Computed properties of NaSc2AgO4 (C2/m)

The starting structure is that of ScAgO2 (R-3m), with half of the Ag replaced by Na in one ordered arrangement.

The geometry is from PBEsol (VASP, 520 eV cutoff) under symmetry constraints. Values from the machine-learned potential MACE-MPA-0+D3(BJ) follow a separate relaxation.

Computing times, on virtual CPUs of a shared server
Method | k-points | One run
PBEsol (VASP) | 8×6×8 | 5.3 min on 1 CPU
MACE-MPA-0+D3(BJ) | n/a | under 1 s on 1 CPU
One run is the wall time to compute the 8-atom cell from scratch, at fixed geometry with those k-points, plus any analysis of its bands, orbitals and charges, which differs between methods.

Monoclinic, C2/m (No. 12), with a = 11.347 Å, b = 3.184 Å, c = 5.487 Å, β = 104.4°
O 4i (0.1469, 0, 0.374), 4i (0.3414, 0, 0.140)
Na 2d (0, 1/2, 1/2)
Sc 4i (0.7442, 0, 0.245)
Ag 2a (0, 0, 0)

Na has 6 O at 2.32 to 2.52 Å; Sc has 6 O at 2.10 to 2.15 Å; Ag has 6 O at 2.30 to 2.66 Å.

Band gap (eV): PBEsol gives 2.28
Formation energy (eV/atom): PBEsol gives −2.577, MACE-MPA-0+D3(BJ) gives −2.716
Volume per atom (Å³): PBEsol gives 12.00, MACE-MPA-0+D3(BJ) gives 12.24
Bulk modulus (GPa): PBEsol gives 102, MACE-MPA-0+D3(BJ) gives 114
Harmonic-mean electron mass (m_e): PBEsol gives 0.479
Harmonic-mean hole mass (m_e): PBEsol gives 1.81
Shear modulus (GPa): PBEsol gives 40, MACE-MPA-0+D3(BJ) gives 45
Highest TO phonon at Γ (cm⁻¹): PBEsol gives 538, MACE-MPA-0+D3(BJ) gives 515

In PBEsol the gap is indirect; the valence edge is mainly O p and Ag d.

At 0 K, PBEsol finds no imaginary vibration at the zone centre.